Relaxed structures: SnSe2

The amount of Bi in a sheet of SnSe2 was varied, by putting it in place of one Sn atom in cells of 36, 21 and 12 atoms. In each cell the atoms and the in-plane lattice relaxed.

Bi substituting for Sn in a sheet of SnSe2, 8.33% Bi, spin-polarized, relaxed in PBE (GPAW):
36
Lattice="-11.6335 6.7166 0 0 -13.4332 0 0 0 16.1889" pbc="T T F"
Se -3.885 -8.952 6.501
Se 0 -8.948 6.501
Se -5.811 -5.593 6.501
Se -1.938 -5.605 6.501
Se -9.581 -5.532 6.462
Se 0 -2.37 6.462
Se -7.749 -2.236 6.501
Se -3.884 -2.243 6.501
Se -9.695 1.112 6.501
Se -5.823 1.124 6.501
Se -2.052 1.185 6.462
Se -7.749 4.474 6.501
Sn -1.953 -10.051 8.094
Sn -7.728 -6.717 8.094
Sn -3.878 -6.717 8.094
Sn 0 -6.717 8.094
Sn -5.817 -3.358 8.094
Sn -1.953 -3.382 8.094
Sn -9.681 -3.335 8.094
Sn -7.756 0 8.094
Sn -3.905 0 8.094
Bi 0 0 8.094
Sn -9.681 3.335 8.094
Sn -5.817 3.358 8.094
Se 0 -11.063 9.726
Se -5.811 -7.84 9.687
Se -1.938 -7.829 9.687
Se -7.749 -4.474 9.688
Se -3.885 -4.481 9.687
Se 0 -4.485 9.688
Se -2.052 -1.185 9.726
Se -9.695 -1.112 9.687
Se -5.823 -1.124 9.687
Se -7.749 2.236 9.687
Se -3.884 2.243 9.688
Se -9.581 5.532 9.726

Bi substituting for Sn in a sheet of SnSe2, 14.3% Bi, spin-polarized, relaxed in PBE (GPAW):
21
Lattice="-9.7215 3.3676 0 1.9443 -10.1029 0 0 0 16.1889" pbc="T T F"
Se -0.106 -8.911 6.462
Se -5.72 -5.556 6.462
Se -1.944 -5.613 6.507
Se -0.007 -2.371 6.462
Se -7.769 -2.255 6.5
Se -3.884 -2.233 6.5
Se -5.845 1.12 6.5
Sn -3.868 -6.746 8.099
Sn -0.001 -6.712 8.099
Sn -5.814 -3.355 8.09
Sn -1.964 -3.38 8.099
Sn -7.776 -0.023 8.09
Sn -3.909 0.01 8.09
Bi 0 0 8.094
Se -1.932 -7.856 9.689
Se -3.893 -4.502 9.689
Se -0.008 -4.48 9.689
Se -7.77 -4.364 9.727
Se -2.057 -1.179 9.727
Se -5.833 -1.123 9.682
Se -7.671 2.176 9.727

Bi substituting for Sn in a sheet of SnSe2, 25% Bi, spin-polarized, relaxed in PBE (GPAW):
12
Lattice="7.8164 0 0 -3.9082 6.7692 0 0 0 16.1889" pbc="T T F"
Se 2.052 1.185 6.466
Se 5.764 1.185 6.466
Se 3.908 4.4 6.466
Se 0 4.513 6.506
Bi 0 0 8.094
Sn 3.908 0 8.094
Sn -1.954 3.385 8.094
Sn 1.954 3.385 8.094
Se 3.908 2.256 9.683
Se 0 2.37 9.723
Se -1.856 5.584 9.723
Se 1.856 5.584 9.723
